Relaxed structures: TiWMn4

In TiWMn4, every Ti atom was replaced by Zr, Nb or Hf. Each began in the structure of TiWMn4, and the atoms and the lattice relaxed within its symmetry.

TiWMn4 (F-43m), relaxed in MS2 (VASP):
{"group": "F-43m", "cell": {"a": 6.611}, "sites": [["Mn", "16e", 0.1259, 0.1259, 0.6259], ["Ti", "4a", 0, 0, 0], ["W", "4c", 0.25, 0.25, 0.25]]}

TiWMn4 (F-43m), relaxed in r2SCAN-L (VASP):
{"group": "F-43m", "cell": {"a": 6.67}, "sites": [["Mn", "16e", 0.126, 0.126, 0.626], ["Ti", "4a", 0, 0, 0], ["W", "4c", 0.25, 0.25, 0.25]]}

ZrWMn4 (F-43m), relaxed in PBEsol (GPAW):
{"group": "F-43m", "cell": {"a": 6.765}, "sites": [["Mn", "16e", 0.1255, 0.1255, 0.6255], ["W", "4c", 0.25, 0.25, 0.25], ["Zr", "4a", 0, 0, 0]]}

ZrWMn4 (F-43m), relaxed in MS2 (VASP):
{"group": "F-43m", "cell": {"a": 6.753}, "sites": [["Mn", "16e", 0.1255, 0.1255, 0.6255], ["W", "4c", 0.25, 0.25, 0.25], ["Zr", "4a", 0, 0, 0]]}

ZrWMn4 (F-43m), relaxed in r2SCAN-L (VASP):
{"group": "F-43m", "cell": {"a": 6.817}, "sites": [["Mn", "16e", 0.1255, 0.1255, 0.6255], ["W", "4c", 0.25, 0.25, 0.25], ["Zr", "4a", 0, 0, 0]]}

HfWMn4 (F-43m), relaxed in PBEsol (GPAW):
{"group": "F-43m", "cell": {"a": 6.749}, "sites": [["Hf", "4a", 0, 0, 0], ["Mn", "16e", 0.1257, 0.1257, 0.6257], ["W", "4c", 0.25, 0.25, 0.25]]}

HfWMn4 (F-43m), relaxed in MS2 (VASP):
{"group": "F-43m", "cell": {"a": 6.721}, "sites": [["Hf", "4a", 0, 0, 0], ["Mn", "16e", 0.1258, 0.1258, 0.6258], ["W", "4c", 0.25, 0.25, 0.25]]}

HfWMn4 (F-43m), relaxed in r2SCAN-L (VASP):
{"group": "F-43m", "cell": {"a": 6.789}, "sites": [["Hf", "4a", 0, 0, 0], ["Mn", "16e", 0.1258, 0.1258, 0.6258], ["W", "4c", 0.25, 0.25, 0.25]]}

HfWMn4 (F-43m), held on the lattice of TiWMn4, relaxed in r2SCAN (VASP):
{"group": "F-43m", "cell": {"a": 6.648}, "sites": [["Hf", "4a", 0, 0, 0], ["Mn", "16e", 0.1257, 0.1257, 0.6257], ["W", "4c", 0.25, 0.25, 0.25]]}

HfWMn4 (F-43m), held on the lattice of TiWMn4, relaxed in PBEsol (GPAW):
{"group": "F-43m", "cell": {"a": 6.629}, "sites": [["Hf", "4a", 0, 0, 0], ["Mn", "16e", 0.1256, 0.1256, 0.6256], ["W", "4c", 0.25, 0.25, 0.25]]}

HfWMn4 (F-43m), held on the lattice of TiWMn4, relaxed in MS2 (VASP):
{"group": "F-43m", "cell": {"a": 6.611}, "sites": [["Hf", "4a", 0, 0, 0], ["Mn", "16e", 0.1258, 0.1258, 0.6258], ["W", "4c", 0.25, 0.25, 0.25]]}

HfWMn4 (F-43m), held on the lattice of TiWMn4, relaxed in r2SCAN-L (VASP):
{"group": "F-43m", "cell": {"a": 6.67}, "sites": [["Hf", "4a", 0, 0, 0], ["Mn", "16e", 0.1257, 0.1257, 0.6257], ["W", "4c", 0.25, 0.25, 0.25]]}
